Computed properties of V2Pd (Fd-3m)

This crystal was derived from V2Pd (P4/nmm; itself a constructed crystal) by relaxing it anew from a structure of space group Fd-3m.

Method
Our DFT code relaxed the cell in r2SCAN, with our DFT code's soft PAW datasets, plane waves to 500 eV, Gaussian smearing of 0.1 eV. A copy was also relaxed with PBEsol (our DFT code).

Computing times, on virtual CPUs of a shared AMD EPYC server
Method | k-points | One run
r2SCAN (our DFT code) | 10×10×10 | 29 s on 1 CPU
PBEsol (our DFT code) | 10×10×10 | 18 s on 1 CPU
rSCAN (Quantum ESPRESSO) | 10×10×10 | not given
SCAN+rVV10 (VASP) | 10×10×10 | not given
HSE06 (our DFT code) | 8×8×8 | 39 s on 6 CPUs
HSE12+SOC (our DFT code) | 8×8×8 | 3.3 min on 16 CPUs
One run is the wall time to compute the 6-atom cell from scratch, at fixed geometry with those k-points, plus any analysis of its bands, orbitals and charges, which differs between methods.

The plasma energy is the unscreened one, from the bands' slopes on the Fermi surface, which was sampled on a fine grid of its own, and not on the k-mesh. It is not the plasmon's energy, which is shifted by transitions between bands. Among metals that have been measured, Drude fits to optical data mostly come within 10% of such values for simple and noble metals. They are up to about 40% lower for transition metals and their compounds, and lower still for strongly correlated ones. The product ρλ of resistivity and mean free path follows from the Fermi surface alone, which was sampled on a fine grid of its own, and not on the k-mesh. It assumes one mean free path λ for all electrons, and gives neither ρ nor λ by itself. The smaller it is, the less resistivity a thin film's or wire's surfaces add. As a guide to real films it is rough: among metals that have been measured, fits to resistivity against thickness match it for some, and are larger for most, at times tenfold.

Properties
Property | r2SCAN | PBEsol
Formation energy (eV/atom) | −0.069 | −0.092
Volume per atom (Å³) | 13.62 | 13.34
Drude plasma energy (mean over directions), in eV | 4.22 | 4.22
Resistivity times mean free path, ρλ (mean over directions), in 10⁻¹⁶ Ω m² | 8.70 | 8.22

It has no band gap in r2SCAN, and the states at the Fermi level are mainly V d. It has none in HSE06 or HSE12+SOC either.

Stability
At 0 K, r2SCAN finds no imaginary vibration in a supercell of 162 atoms. In r2SCAN another structure, of space group P4/nmm, lies 130 meV/atom lower.

Structure
The crystal is cubic (Fd-3m). Its primitive cell in extended XYZ format, in Å:
6
Lattice="0 3.4444 3.4444 3.4444 0 3.4444 3.4444 3.4444 0" pbc="T T T"
V 4.305 4.305 4.305
V 4.305 2.583 2.583
V 2.583 2.583 4.305
V 2.583 4.305 2.583
Pd 0 0 0
Pd 1.722 1.722 1.722